Computed properties of Fe2Ni3Zn (P4/mmm)

The starting structure is that of NiFe (P4/mmm), with 1/3 of the Fe replaced by Zn in one ordered arrangement.

Our DFT code relaxed the cell in PBEsol, with our DFT code's soft PAW datasets, plane waves to 420 eV, Gaussian smearing of 0.1 eV. That geometry also served for r2SCAN (our DFT code) and WC (Quantum ESPRESSO). A copy was also relaxed with the machine-learned potential PET-OMat-S.

Computing times, on virtual CPUs of a shared Intel Xeon (Granite Rapids) server
Method | k-points | One run
PBEsol (our DFT code) | 12×12×2 | 41 s on 16 CPUs
WC (Quantum ESPRESSO) | 12×12×2 | not given
r2SCAN (our DFT code) | 12×12×2 | 5.2 min on 2 CPUs
PET-OMat-S | n/a | under 1 s on 1 CPU
One run is the wall time to compute the 12-atom cell from scratch, at fixed geometry with those k-points, plus any analysis of its bands, orbitals and charges, which differs between methods.

The density of states is a broadened average over interpolated bands, and can be 20% or more from the value at the Fermi level itself. Bulk Fe2Ni3Zn was computed with parallel spins. At its relaxed geometry under PBEsol, the lower of two antiparallel starts ends within 15 meV per magnetic atom, so the true order is left open.

The crystal is tetragonal (P4/mmm). Its primitive cell in POSCAR format:
Fe2Ni3Zn
1.0
2.519 0 0
0 2.519 0
0 0 20.8089
Fe Ni Zn
4 6 2
Direct
0 0 0.2509
0 0 0.4169
0 0 0.5831
0 0 0.7491
0.5 0.5 0
0.5 0.5 0.1696
0.5 0.5 0.3337
0.5 0.5 0.5
0.5 0.5 0.6663
0.5 0.5 0.8304
0 0 0.9158
0 0 0.0842

Property | Method and value
Formation energy (eV/atom) | PBEsol gives −0.108, PET-OMat-S gives −0.108
Bulk modulus (GPa) | PET-OMat-S gives 165
Density of states within 0.4 eV of E_F (states/eV per atom) | PBEsol gives 0.70, r2SCAN gives 0.55, WC gives 1.26

At 0 K, PET-OMat-S finds no imaginary vibration at the zone centre.